Trigonal B13Ge2 from first principles

This crystal was built from B13C2 (R-3m) by replacing C by Ge.

Structure relaxed by PBE in a DFT program. Relaxed separately: the machine-learned potential PET-OMAD-S.

Computing times, on virtual CPUs of a shared Intel Xeon (Granite Rapids) server
Method | k-points | One run
PBE | 7×7×7 | 44 s on 1 CPU
r2SCAN | 7×7×7 | 33 s on 1 CPU
PET-OMAD-S | n/a | under 1 s on 1 CPU
One run is the wall time to compute the 15-atom cell from scratch, at fixed geometry with those k-points, plus any analysis of its bands, orbitals and charges, which differs between methods.

A machine-learned potential finds that this structure, once disturbed, distorts and gains at least 113 meV per atom. The density of states is a broadened average over interpolated bands, and can be 20% or more from the value at the Fermi level itself.

The crystal is trigonal, R-3m (No. 166, hexagonal axes), with a = 6.311 Å, c = 12.199 Å. Its sites are B 3b (0, 0, 1/2), 18h (0.1465, 0.2931, 0.0273), 18h (0.2067, 0.1033, 0.1182); Ge 6c (0, 0, 0.3413).

Formation energy (eV/atom): PBE gives 0.335, PET-OMAD-S gives 0.327
Volume per atom (Å³): PBE gives 9.35, PET-OMAD-S gives 9.33
Bulk modulus (GPa): PBE gives 151, PET-OMAD-S gives 138
Density of states within 0.4 eV of E_F (states/eV per atom): PBE gives 0.13
Shear modulus (GPa): PBE gives 106, PET-OMAD-S gives 88
Debye temperature from elasticity (K): PBE gives 873, PET-OMAD-S gives 799
Highest phonon at Γ (cm⁻¹): PBE gives 929, PET-OMAD-S gives 956

It has no band gap in PBE, and the states at the Fermi level are mainly B p and Ge p.

At 0 K, PBE finds it unstable, with imaginary vibration at the zone centre (down to 225i cm⁻¹). In PBE it is unstable against its elements.